Relaxed structures: In2PAs

A uniaxial stress strained In2PAs along [001]. Positive strain is tensile. The atoms and the rest of the lattice relaxed, so that the only stress is the imposed one.

In2PAs (P-4m2), -2% uniaxial strain along [001], relaxed in PBEsol (Quantum ESPRESSO):
{"group": "P-4m2", "cell": {"a": 4.26, "c": 5.858}, "sites": [["As", "1b", 0.5, 0.5, 0], ["In", "2g", 0, 0.5, 0.2586], ["P", "1d", 0, 0, 0.5]]}

In2PAs (P-4m2), -2% uniaxial strain along [001], relaxed in LDA (CP2K):
{"group": "P-4m2", "cell": {"a": 4.234, "c": 5.824}, "sites": [["As", "1b", 0.5, 0.5, 0], ["In", "2g", 0, 0.5, 0.2583], ["P", "1d", 0, 0, 0.5]]}

In2PAs (P-4m2), -1% uniaxial strain along [001], relaxed in PBEsol (Quantum ESPRESSO):
{"group": "P-4m2", "cell": {"a": 4.244, "c": 5.917}, "sites": [["As", "1b", 0.5, 0.5, 0], ["In", "2g", 0, 0.5, 0.2585], ["P", "1d", 0, 0, 0.5]]}

In2PAs (P-4m2), -1% uniaxial strain along [001], relaxed in LDA (CP2K):
{"group": "P-4m2", "cell": {"a": 4.218, "c": 5.884}, "sites": [["As", "1b", 0.5, 0.5, 0], ["In", "2g", 0, 0.5, 0.2582], ["P", "1d", 0, 0, 0.5]]}

In2PAs (P-4m2), +1% uniaxial strain along [001], relaxed in PBEsol (Quantum ESPRESSO):
{"group": "P-4m2", "cell": {"a": 4.214, "c": 6.037}, "sites": [["As", "1b", 0.5, 0.5, 0], ["In", "2g", 0, 0.5, 0.2584], ["P", "1d", 0, 0, 0.5]]}

In2PAs (P-4m2), +1% uniaxial strain along [001], relaxed in LDA (CP2K):
{"group": "P-4m2", "cell": {"a": 4.188, "c": 6.002}, "sites": [["As", "1b", 0.5, 0.5, 0], ["In", "2g", 0, 0.5, 0.2581], ["P", "1d", 0, 0, 0.5]]}

In2PAs (P-4m2), +2% uniaxial strain along [001], relaxed in PBEsol (Quantum ESPRESSO):
{"group": "P-4m2", "cell": {"a": 4.2, "c": 6.097}, "sites": [["As", "1b", 0.5, 0.5, 0], ["In", "2g", 0, 0.5, 0.2584], ["P", "1d", 0, 0, 0.5]]}

In2PAs (P-4m2), +2% uniaxial strain along [001], relaxed in r2SCAN (VASP):
{"group": "P-4m2", "cell": {"a": 4.218, "c": 6.126}, "sites": [["As", "1b", 0.5, 0.5, 0], ["In", "2g", 0, 0.5, 0.2578], ["P", "1d", 0, 0, 0.5]]}

In2PAs (P-4m2), +2% uniaxial strain along [001], relaxed in LDA (CP2K):
{"group": "P-4m2", "cell": {"a": 4.174, "c": 6.062}, "sites": [["As", "1b", 0.5, 0.5, 0], ["In", "2g", 0, 0.5, 0.258], ["P", "1d", 0, 0, 0.5]]}

In2PAs (P-4m2), +2% uniaxial strain along [001], other dimensions held, relaxed in PBEsol (Quantum ESPRESSO):
{"group": "P-4m2", "cell": {"a": 4.228, "c": 6.097}, "sites": [["As", "1b", 0.5, 0.5, 0], ["In", "2g", 0, 0.5, 0.2583], ["P", "1d", 0, 0, 0.5]]}

In2PAs (P-4m2), +2% uniaxial strain along [001], other dimensions held, relaxed in LDA (CP2K):
{"group": "P-4m2", "cell": {"a": 4.202, "c": 6.062}, "sites": [["As", "1b", 0.5, 0.5, 0], ["In", "2g", 0, 0.5, 0.258], ["P", "1d", 0, 0, 0.5]]}
